Relaxed structures: Nb5Te4

In Nb5Te4, one Nb atom in 15 (7-fold site) was replaced by Ni, Y or Ir. All runs used one cell of 27 atoms, in which the atoms and the lattice relaxed.

Nb5Te4 (I4/m), relaxed in vdW-DF3-opt2 (Quantum ESPRESSO):
{"group": "I4/m", "cell": {"a": 10.33, "c": 3.691}, "sites": [["Nb", "2a", 0, 0, 0], ["Nb", "8h", 0.1199, 0.1862, 0.5], ["Te", "8h", 0.0598, 0.7125, 0]]}

Ni substituting for Nb (7-fold site) in Nb5Te4 (I4/m), 1 in 15, relaxed in r2SCAN (our DFT code):
27
Lattice="5.2623 5.1727 -5.6079 -5.1841 5.0947 5.6079 5.1841 -5.0947 5.6079" pbc="T T T"
Te 5.943 2.13 -1.869
Te 2.226 4.585 -1.869
Nb 5.256 5.148 -1.869
Nb 4.02 3.217 -0.178
Te 2.946 0.621 -0.015
Te 0.609 7.361 0.006
Nb 0.017 0.015 0.074
Nb 3.289 6.373 0.059
Nb 8.473 1.278 1.81
Nb 1.168 1.857 1.817
Nb 1.892 -1.237 1.885
Te 5.793 2.266 1.864
Te 2.449 4.395 1.897
Nb -1.164 8.311 2.048
Nb 6.432 -3.158 3.739
Te 2.921 0.755 3.739
Te -0.673 2.878 3.739
Nb -3.299 3.841 3.739
Ni 4.384 3.808 3.739
Nb 3.362 6.335 3.739
Te 4.538 -2.14 5.596
Nb 1.892 -1.237 5.592
Te 2.449 4.395 5.581
Nb 1.168 1.857 5.66
Nb 0.017 0.015 7.403
Te 2.946 0.621 7.492
Te -0.646 2.955 7.489

Ni substituting for Nb (7-fold site) in Nb5Te4 (I4/m), 1 in 15, relaxed in PBEsol (our DFT code):
27
Lattice="5.2058 5.1025 -5.4886 -5.1354 5.0326 5.4886 5.1354 -5.0326 5.4886" pbc="T T T"
Te 5.836 2.066 -1.83
Te 2.18 4.563 -1.83
Nb 5.202 5.077 -1.83
Nb 3.93 3.149 -0.168
Te 2.939 0.569 -0.017
Te 0.553 7.239 0.005
Nb 0.019 0.016 0.065
Nb 3.238 6.332 0.064
Nb 8.373 1.299 1.765
Nb 1.2 1.855 1.767
Te 5.689 2.207 1.824
Nb 1.893 -1.263 1.851
Te 2.401 4.369 1.862
Nb -1.205 8.182 1.997
Nb 6.403 -3.104 3.659
Te 2.934 0.735 3.659
Te -0.625 2.862 3.659
Nb -3.257 3.749 3.659
Ni 4.288 3.704 3.659
Nb 3.304 6.298 3.659
Te 4.531 -2.077 5.475
Nb 1.893 -1.263 5.467
Te 2.401 4.369 5.456
Nb 1.2 1.856 5.551
Nb 0.019 0.016 7.253
Te 2.939 0.569 7.335
Te -0.604 2.956 7.332

Ni substituting for Nb (7-fold site) in Nb5Te4 (I4/m), 1 in 15, relaxed in HSE06 (our DFT code):
27
Lattice="5.2194 5.1421 -5.5136 -5.1463 5.069 5.5136 5.1463 -5.069 5.5136" pbc="T T T"
Te 5.866 2.115 -1.838
Te 2.202 4.583 -1.838
Nb 5.22 5.111 -1.838
Nb 3.944 3.162 -0.171
Te 2.94 0.586 -0.022
Te 0.578 7.318 0.008
Nb 0.02 0.024 0.069
Nb 3.235 6.365 0.065
Nb 1.907 -1.257 1.844
Nb 8.381 1.296 1.773
Nb 1.198 1.869 1.761
Te 5.724 2.249 1.83
Te 2.412 4.398 1.862
Nb -1.202 8.231 2.009
Nb 6.418 -3.117 3.676
Te 2.914 0.756 3.676
Te -0.635 2.851 3.676
Nb -3.254 3.778 3.676
Ni 4.308 3.753 3.676
Nb 3.296 6.32 3.676
Te 4.524 -2.117 5.499
Nb 1.907 -1.257 5.507
Te 2.412 4.398 5.489
Nb 1.198 1.869 5.59
Nb 0.02 0.024 7.283
Te 2.94 0.586 7.373
Te -0.622 2.952 7.366

Y substituting for Nb (7-fold site) in Nb5Te4 (I4/m), 1 in 15, relaxed in r2SCAN (our DFT code) (doubtful: the cells may differ in a second way, such as a distortion that only some of them made, so their differences needn't come from the stated change):
27
Lattice="5.1664 5.363 -6.1738 -5.0013 5.1964 6.1738 5.0013 -5.1964 6.1738" pbc="T T T"
Nb 3.518 6.274 -4.079
Te 5.827 2.466 -2.058
Te 2.335 4.537 -2.058
Nb 5.164 5.305 -2.058
Nb 0.008 0.045 0.025
Nb 3.518 6.274 -0.036
Te 0.93 7.742 -0.036
Te 2.834 0.85 0.057
Nb 4.131 3.579 0.101
Nb 1.626 -1.027 2.017
Te 2.27 4.693 2.043
Nb -0.87 8.775 1.957
Te 5.932 2.546 2.094
Nb 1.095 1.821 2.271
Nb 6.026 -3.373 4.116
Te 2.883 0.468 4.116
Te -0.749 2.885 4.116
Y 3.836 3.213 4.116
Nb -3.289 4.41 4.116
Nb 3.579 6.469 4.116
Nb 1.095 1.821 5.96
Nb 1.626 -1.027 6.215
Te 2.27 4.693 6.188
Te 4.362 -2.308 6.265
Te -0.64 2.889 8.14
Nb 0.008 0.045 8.206
Te 2.834 0.85 8.175

Y substituting for Nb (7-fold site) in Nb5Te4 (I4/m), 1 in 15, relaxed in PBEsol (our DFT code):
27
Lattice="5.176 5.1717 -5.525 -5.1424 5.138 5.525 5.1424 -5.138 5.525" pbc="T T T"
Te 5.798 2.221 -1.842
Te 2.228 4.551 -1.842
Nb 3.276 6.439 -0.054
Nb 0.008 0.021 0.044
Te 2.968 0.617 -0.012
Nb 3.932 3.234 -0.022
Te 0.673 7.379 0.007
Te 2.203 4.614 1.746
Nb 1.911 -1.256 1.812
Nb 1.238 1.893 1.777
Te 5.815 2.241 1.835
Nb 8.418 1.301 1.896
Nb -1.21 8.372 1.863
Nb 6.39 -3.201 3.683
Nb 0.007 -0.006 3.683
Te 2.891 0.522 3.683
Te -0.545 2.965 3.683
Y 3.799 3.182 3.683
Nb -3.161 3.883 3.683
Nb 3.244 6.43 3.683
Te 4.522 -2.185 5.523
Nb 1.911 -1.256 5.555
Nb 1.238 1.893 5.589
Te 2.203 4.614 5.621
Nb 0.008 0.021 7.322
Te 2.968 0.617 7.379
Te -0.621 2.953 7.369

Y substituting for Nb (7-fold site) in Nb5Te4 (I4/m), 1 in 15, relaxed in HSE06 (our DFT code) (doubtful: the cells may differ in a second way, such as a distortion that only some of them made, so their differences needn't come from the stated change):
27
Lattice="5.1218 5.328 -6.1451 -4.955 5.1596 6.1451 4.955 -5.1596 6.1451" pbc="T T T"
Nb 3.488 6.225 -4.062
Te 5.75 2.447 -2.048
Te 2.321 4.509 -2.048
Nb 5.12 5.27 -2.048
Nb 0.009 0.048 0.023
Nb 3.488 6.225 -0.035
Te 0.921 7.691 -0.047
Te 2.81 0.836 0.064
Nb 4.089 3.554 0.115
Nb -0.866 8.714 1.933
Nb 1.6 -1.032 2.005
Te 2.243 4.684 2.044
Te 5.876 2.532 2.096
Nb 1.101 1.819 2.284
Nb 5.978 -3.346 4.097
Te 2.869 0.436 4.097
Te -0.739 2.868 4.097
Y 3.781 3.177 4.097
Nb -3.245 4.388 4.097
Nb 3.55 6.448 4.097
Nb 1.101 1.819 5.91
Te 2.243 4.684 6.149
Te 4.338 -2.291 6.243
Nb 1.6 -1.032 6.189
Te 2.81 0.836 8.13
Te -0.617 2.869 8.096
Nb 0.009 0.048 8.171

Ir substituting for Nb (7-fold site) in Nb5Te4 (I4/m), 1 in 15, relaxed in r2SCAN (our DFT code):
27
Lattice="5.2701 5.2111 -5.6117 -5.1705 5.1111 5.6117 5.1705 -5.1111 5.6117" pbc="T T T"
Te 5.961 2.186 -1.871
Te 2.219 4.628 -1.871
Nb 5.262 5.192 -1.871
Nb 4.008 3.241 -0.206
Te 2.959 0.641 -0.017
Te 0.638 7.403 0.044
Nb 0.027 0.028 0.067
Nb 3.324 6.399 0.068
Nb 8.495 1.288 1.803
Nb 1.18 1.888 1.82
Te 5.808 2.292 1.826
Nb 1.899 -1.229 1.873
Te 2.426 4.428 1.893
Nb -1.162 8.352 2.077
Nb 6.439 -3.152 3.741
Te 2.909 0.75 3.741
Te -0.672 2.887 3.741
Ir 4.317 3.65 3.741
Nb -3.281 3.913 3.741
Nb 3.378 6.389 3.741
Te 4.527 -2.149 5.599
Nb 1.899 -1.229 5.61
Te 2.426 4.428 5.589
Nb 1.18 1.888 5.662
Nb 0.027 0.028 7.415
Te 2.959 0.641 7.5
Te -0.643 2.962 7.494

Ir substituting for Nb (7-fold site) in Nb5Te4 (I4/m), 1 in 15, relaxed in PBEsol (our DFT code):
27
Lattice="5.1911 5.1272 -5.4947 -5.1232 5.0593 5.4947 5.1232 -5.0593 5.4947" pbc="T T T"
Te 5.833 2.11 -1.832
Te 2.157 4.584 -1.832
Nb 5.193 5.113 -1.832
Nb 3.906 3.166 -0.182
Te 2.94 0.579 -0.021
Nb 3.244 6.356 0.043
Te 0.573 7.273 0.05
Nb 0.024 0.018 0.068
Nb 1.906 -1.256 1.847
Nb 8.367 1.297 1.789
Nb 1.22 1.895 1.775
Te 5.697 2.214 1.782
Te 2.344 4.427 1.839
Nb -1.217 8.226 2.014
Nb 6.396 -3.118 3.663
Te 2.936 0.714 3.663
Te -0.609 2.887 3.663
Ir 4.169 3.529 3.663
Nb -3.243 3.802 3.663
Nb 3.298 6.333 3.663
Te 4.519 -2.109 5.486
Nb 1.906 -1.256 5.479
Te 2.344 4.427 5.488
Nb 1.22 1.895 5.551
Nb 0.024 0.018 7.259
Te 2.94 0.579 7.347
Te -0.604 2.95 7.335

Ir substituting for Nb (7-fold site) in Nb5Te4 (I4/m), 1 in 15, relaxed in vdW-DF3-opt2 (Quantum ESPRESSO):
27
Lattice="5.2372 5.1595 -5.5763 -5.1617 5.0842 5.5763 5.1617 -5.0842 5.5763" pbc="T T T"
Te 5.895 2.103 -1.859
Te 2.17 4.609 -1.859
Nb 5.237 5.145 -1.859
Nb 3.962 3.209 -0.195
Te 2.969 0.594 -0.015
Nb 0.022 0.016 0.077
Nb 3.302 6.379 0.053
Te 0.596 7.296 0.052
Nb 8.464 1.295 1.806
Nb 1.205 1.881 1.808
Te 5.758 2.212 1.807
Nb 1.893 -1.25 1.881
Te 2.359 4.439 1.861
Nb -1.2 8.293 2.053
Nb 6.431 -3.156 3.718
Te 2.961 0.734 3.718
Te -0.63 2.918 3.718
Ir 4.242 3.592 3.718
Nb -3.29 3.846 3.718
Nb 3.356 6.358 3.718
Te 4.547 -2.102 5.564
Nb 1.893 -1.25 5.554
Nb 1.205 1.881 5.627
Te 2.359 4.439 5.574
Nb 0.022 0.016 7.358
Te 2.969 0.594 7.45
Te -0.615 2.982 7.447

Ir substituting for Nb (7-fold site) in Nb5Te4 (I4/m), 1 in 15, relaxed in HSE06 (our DFT code):
27
Lattice="5.2394 5.1777 -5.5051 -5.1455 5.0835 5.5051 5.1455 -5.0835 5.5051" pbc="T T T"
Te 5.901 2.175 -1.835
Te 2.202 4.615 -1.835
Nb 5.235 5.155 -1.835
Nb 3.947 3.183 -0.198
Te 2.958 0.611 -0.035
Te 0.604 7.351 0.047
Nb 0.033 0.037 0.052
Nb 3.27 6.394 0.065
Nb 1.211 1.906 1.75
Nb 1.919 -1.251 1.817
Nb 8.415 1.31 1.77
Te 5.749 2.268 1.788
Te 2.405 4.427 1.861
Nb -1.198 8.266 2.033
Nb 6.429 -3.103 3.67
Te 2.892 0.743 3.67
Te -0.628 2.861 3.67
Ir 4.261 3.576 3.67
Nb -3.222 3.838 3.67
Nb 3.314 6.376 3.67
Te 4.516 -2.121 5.494
Nb 1.919 -1.251 5.523
Te 2.405 4.427 5.479
Nb 1.211 1.906 5.59
Nb 0.033 0.037 7.288
Te 2.958 0.611 7.375
Te -0.629 2.962 7.351
